MnRu5Sn6 (C2/m)

This crystal was modelled from FeSn (P6/mmm) by replacing 83.3% of the Fe by Ru in an ordered pattern, then replacing Fe by Mn.

The DFT code relaxed the cell in r2SCAN, with the DFT code's soft PAW datasets, plane waves to 500 eV, Gaussian smearing of 0.1 eV. A copy was also relaxed with the hybrid HSE06 and PBEsol.

Computing times, on virtual CPUs of a shared AMD EPYC server
Method | k-points | One run
r2SCAN | 6×5×5 | 2.3 min on 2 CPUs
PBEsol | 6×5×5 | 1.8 min on 2 CPUs
r2SCAN+rVV10 | 6×5×5 | 74 s on 2 CPUs
HSE06 | 6×5×5 | 92 s on 16 CPUs
HISS | 6×5×5 | 2.4 min on 16 CPUs
One run is the wall time to compute the 12-atom cell from scratch, at fixed geometry with those k-points, plus any analysis of its bands, orbitals and charges, which differs between methods.

r2SCAN tends to overstate a metal's moments. The formation energy's elemental references include antiferromagnetic fcc Mn. HSE06 tends to make a metal's bands too wide and its moments too large, so a GGA is often nearer to measurement. Bulk MnRu5Sn6 was computed with parallel spins. At its relaxed geometry under PBEsol, the lower of two antiparallel starts ends within 15 meV per magnetic atom, so the true order is left open. That test may not hold for r2SCAN, which finds much larger moments.

Formation energy (eV/atom): r2SCAN gives −0.093, HSE06 gives −0.190, PBEsol gives −0.051
Spin moment per atom (μB): r2SCAN gives 0.52, HSE06 gives 0.59, PBEsol gives 0.41
Volume per atom (Å³): r2SCAN gives 19.67, HSE06 gives 19.58, PBEsol gives 19.20
Bulk modulus (GPa): r2SCAN gives 140, PBEsol gives 147

It has no band gap in r2SCAN, and the states at the Fermi level are mainly Ru d and Sn p. It has none in HSE06 or HISS either.

At 0 K, the machine-learned potential SevenNet-l3i5 finds no imaginary vibration in a supercell of 24 atoms.

The crystal is monoclinic (C2/m). Its primitive cell in POSCAR format:
MnRu5Sn6
1.0
5.4271 -0.1471 0
2.5902 4.8682 4.4038
-2.5902 -4.8682 4.4038
Ru Mn Sn
5 1 6
Direct
0.4774 0.9936 0.0064
0.5226 0.5064 0.4936
0 0.25 0.75
0 0.75 0.25
0.5 0.25 0.75
0.5 0.75 0.25
0.9762 0.0032 0.9968
0.0238 0.4968 0.5032
0.6729 0.5869 0.9072
0.6729 0.0928 0.4131
0.3271 0.4072 0.0869
0.3271 0.9131 0.5928